Relaxed structures: ScRu

Hydrostatic pressure was applied to ScRu. The atoms and the lattice relaxed at each pressure.

ScRu (Pm-3m), at 2 GPa, relaxed in PBEsol (VASP):
{"group": "Pm-3m", "cell": {"a": 3.156}, "sites": [["Ru", "1a", 0, 0, 0], ["Sc", "1b", 0.5, 0.5, 0.5]]}

ScRu (Pm-3m), at 2 GPa, relaxed in PBE (Quantum ESPRESSO):
{"group": "Pm-3m", "cell": {"a": 3.195}, "sites": [["Ru", "1a", 0, 0, 0], ["Sc", "1b", 0.5, 0.5, 0.5]]}

ScRu (Pm-3m), at 2 GPa, relaxed in TPSS (VASP):
{"group": "Pm-3m", "cell": {"a": 3.178}, "sites": [["Ru", "1a", 0, 0, 0], ["Sc", "1b", 0.5, 0.5, 0.5]]}

ScRu (Pm-3m), at 6 GPa, relaxed in PBEsol (VASP):
{"group": "Pm-3m", "cell": {"a": 3.132}, "sites": [["Ru", "1a", 0, 0, 0], ["Sc", "1b", 0.5, 0.5, 0.5]]}

ScRu (Pm-3m), at 6 GPa, relaxed in PBE (Quantum ESPRESSO):
{"group": "Pm-3m", "cell": {"a": 3.169}, "sites": [["Ru", "1a", 0, 0, 0], ["Sc", "1b", 0.5, 0.5, 0.5]]}

ScRu (Pm-3m), at 6 GPa, relaxed in TPSS (VASP):
{"group": "Pm-3m", "cell": {"a": 3.153}, "sites": [["Ru", "1a", 0, 0, 0], ["Sc", "1b", 0.5, 0.5, 0.5]]}
